Relaxed structures: Ti3In

A uniaxial stress strained Ti3In along [1-100]. Positive strain is tensile. The atoms and the rest of the lattice relaxed, so that the only stress is the imposed one.

Ti3In (P63/mmc), -1% uniaxial strain along [1-100], relaxed in r2SCAN (VASP):
{"group": "Cmcm", "cell": {"a": 5.931, "b": 10.121, "c": 4.781}, "sites": [["In", "4c", 0, 0.3332, 0.25], ["Ti", "4c", 0, 0.1633, 0.75], ["Ti", "8g", 0.2499, 0.4163, 0.75]]}

Ti3In (P63/mmc), -1% uniaxial strain along [1-100], relaxed in PBEsol (GPAW):
{"group": "Cmcm", "cell": {"a": 5.856, "b": 9.995, "c": 4.736}, "sites": [["In", "4c", 0, 0.3332, 0.25], ["Ti", "4c", 0, 0.1628, 0.75], ["Ti", "8g", 0.2491, 0.0834, 0.25]]}

Ti3In (P63/mmc), -0.5% uniaxial strain along [1-100], relaxed in r2SCAN (VASP):
{"group": "Cmcm", "cell": {"a": 5.917, "b": 10.173, "c": 4.778}, "sites": [["In", "4c", 0, 0.3333, 0.25], ["Ti", "4c", 0, 0.1645, 0.75], ["Ti", "8g", 0.2492, 0.0832, 0.25]]}

Ti3In (P63/mmc), -0.5% uniaxial strain along [1-100], relaxed in PBEsol (GPAW):
{"group": "Cmcm", "cell": {"a": 5.842, "b": 10.046, "c": 4.733}, "sites": [["In", "4c", 0, 0.3333, 0.25], ["Ti", "4c", 0, 0.1639, 0.75], ["Ti", "8g", 0.2483, 0.0829, 0.25]]}

Ti3In (P63/mmc), +0.5% uniaxial strain along [1-100], relaxed in r2SCAN (VASP):
{"group": "Cmcm", "cell": {"a": 5.889, "b": 10.275, "c": 4.77}, "sites": [["In", "4c", 0, 0.3334, 0.75], ["Ti", "4c", 0, 0.1667, 0.25], ["Ti", "8g", 0.2476, 0.0823, 0.75]]}

Ti3In (P63/mmc), +0.5% uniaxial strain along [1-100], relaxed in PBEsol (GPAW):
{"group": "Cmcm", "cell": {"a": 5.816, "b": 10.147, "c": 4.725}, "sites": [["In", "4c", 0, 0.3334, 0.75], ["Ti", "4c", 0, 0.166, 0.25], ["Ti", "8g", 0.2466, 0.082, 0.75]]}

Ti3In (P63/mmc), +1% uniaxial strain along [1-100], relaxed in r2SCAN (VASP):
{"group": "Cmcm", "cell": {"a": 5.876, "b": 10.326, "c": 4.766}, "sites": [["In", "4c", 0, 0.3334, 0.75], ["Ti", "4c", 0, 0.1677, 0.25], ["Ti", "8g", 0.2468, 0.0819, 0.75]]}

Ti3In (P63/mmc), +1% uniaxial strain along [1-100], relaxed in PBEsol (GPAW):
{"group": "Cmcm", "cell": {"a": 5.803, "b": 10.197, "c": 4.72}, "sites": [["In", "4c", 0, 0.3334, 0.75], ["Ti", "4c", 0, 0.1669, 0.25], ["Ti", "8g", 0.246, 0.0816, 0.75]]}

Ti3In (P63/mmc), +1% uniaxial strain along [1-100], other dimensions held, relaxed in r2SCAN (VASP):
{"group": "Cmcm", "cell": {"a": 5.903, "b": 10.326, "c": 4.774}, "sites": [["In", "4c", 0, 0.3334, 0.75], ["Ti", "4c", 0, 0.1669, 0.25], ["Ti", "8g", 0.2472, 0.0821, 0.75]]}

Ti3In (P63/mmc), +1% uniaxial strain along [1-100], other dimensions held, relaxed in PBEsol (GPAW):
{"group": "Cmcm", "cell": {"a": 5.829, "b": 10.197, "c": 4.729}, "sites": [["In", "4c", 0, 0.3334, 0.75], ["Ti", "4c", 0, 0.1663, 0.25], ["Ti", "8g", 0.2463, 0.0818, 0.75]]}
